Relaxed structures: MgGeAs2

In MgGeAs2, a fraction x of the Ge atoms was replaced by Sn. Every composition used one cell of 8 atoms with 2 of these sites, and the atoms and the lattice relaxed.

Mg2SnGeAs4 (I-4), relaxed in PBEsol (VASP):
{"group": "I-4", "cell": {"a": 6.024, "c": 11.506}, "sites": [["As", "8g", 0.2358, 0.2378, 0.3806], ["Ge", "2b", 0, 0, 0.5], ["Mg", "2a", 0, 0, 0], ["Mg", "2c", 0, 0.5, 0.25], ["Sn", "2d", 0, 0.5, 0.75]]}

Mg2SnGeAs4 (I-4), relaxed in LDA (Quantum ESPRESSO):
{"group": "I-4", "cell": {"a": 5.963, "c": 11.415}, "sites": [["As", "8g", 0.2358, 0.2389, 0.3806], ["Ge", "2b", 0, 0, 0.5], ["Mg", "2a", 0, 0, 0], ["Mg", "2c", 0, 0.5, 0.25], ["Sn", "2d", 0, 0.5, 0.75]]}

MgSnAs2 (I-42d), relaxed in LDA (Quantum ESPRESSO):
{"group": "I-42d", "cell": {"a": 6.024, "c": 11.801}, "sites": [["As", "8d", 0.2485, 0.75, 0.125], ["Mg", "4a", 0, 0, 0], ["Sn", "4b", 0, 0, 0.5]]}
